Relaxed structures: MoVSe4

Biaxial strain was applied to MoVSe4 in the (0001) plane. Positive strain is tensile. The atoms and the rest of the lattice relaxed, so that the only stress is the imposed one.

MoVSe4 (P-6m2), -0.75% biaxial strain in the (0001) plane, spin-polarized, relaxed in rev-vdW-DF2 (VASP):
{"group": "P-6m2", "cell": {"a": 3.284, "c": 12.859}, "sites": [["Mo", "1e", "2/3", "1/3", 0], ["Se", "2g", 0, 0, 0.1309], ["Se", "2i", "2/3", "1/3", 0.3754], ["V", "1b", 0, 0, 0.5]]}

MoVSe4 (P-6m2), -1.5% biaxial strain in the (0001) plane, spin-polarized, relaxed in rev-vdW-DF2 (VASP):
{"group": "P-6m2", "cell": {"a": 3.259, "c": 12.898}, "sites": [["Mo", "1e", "2/3", "1/3", 0], ["Se", "2g", 0, 0, 0.1312], ["Se", "2i", "2/3", "1/3", 0.3752], ["V", "1b", 0, 0, 0.5]]}

MoVSe4 (P-6m2), -2.25% biaxial strain in the (0001) plane, spin-polarized, relaxed in rev-vdW-DF2 (VASP):
{"group": "P-6m2", "cell": {"a": 3.234, "c": 12.948}, "sites": [["Mo", "1e", "2/3", "1/3", 0], ["Se", "2g", 0, 0, 0.1314], ["Se", "2i", "2/3", "1/3", 0.3751], ["V", "1b", 0, 0, 0.5]]}

MoVSe4 (P-6m2), -2.25% biaxial strain in the (0001) plane, other dimensions held, spin-polarized, relaxed in rev-vdW-DF2 (VASP):
{"group": "P-6m2", "cell": {"a": 3.234, "c": 12.817}, "sites": [["Mo", "1e", "2/3", "1/3", 0], ["Se", "2g", 0, 0, 0.1326], ["Se", "2i", "2/3", "1/3", 0.374], ["V", "1b", 0, 0, 0.5]]}
